Relaxed structures: BiSeCl

Shear strain was applied to BiSeCl between [010] and [001]. The strain is the decrease of the right angle between them, in hundredths of a radian. Only the atoms relaxed in the strained cells.

BiSeCl (Pnma), relaxed in PBE+D3(BJ) (Quantum ESPRESSO):
{"group": "Pnma", "cell": {"a": 7.074, "b": 4.006, "c": 11.607}, "sites": [["Bi", "4c", 0.1406, 0.25, 0.1254], ["Cl", "4c", 0.0383, 0.25, 0.7239], ["Se", "4c", 0.2261, 0.75, 0.9614]]}

BiSeCl (Pnma), +1.12% shear strain between [010] and [001], relaxed in PBE+D3(BJ) (Quantum ESPRESSO):
{"group": "P2_1/c", "cell": {"a": 4.004, "b": 7.043, "c": 12.28, "beta": 108.39}, "sites": [["Bi", "4e", 0.3723, 0.1408, 0.125], ["Cl", "4e", 0.0201, 0.5386, 0.7754], ["Se", "4e", 0.2859, 0.7275, 0.5382]]}

BiSeCl (Pnma), +2.25% shear strain between [010] and [001], relaxed in PBE+D3(BJ) (Quantum ESPRESSO):
{"group": "P2_1/c", "cell": {"a": 4.004, "b": 7.043, "c": 12.238, "beta": 107.8}, "sites": [["Bi", "4e", 0.3693, 0.1408, 0.1249], ["Cl", "4e", 0.0148, 0.5385, 0.7754], ["Se", "4e", 0.2837, 0.7277, 0.5382]]}

BiSeCl (Pnma), +3.38% shear strain between [010] and [001], relaxed in PBE+D3(BJ) (Quantum ESPRESSO):
{"group": "P2_1/c", "cell": {"a": 4.004, "b": 7.043, "c": 12.196, "beta": 107.22}, "sites": [["Bi", "4e", 0.3668, 0.1404, 0.125], ["Cl", "4e", 0.0093, 0.5387, 0.7753], ["Se", "4e", 0.2812, 0.7279, 0.5381]]}
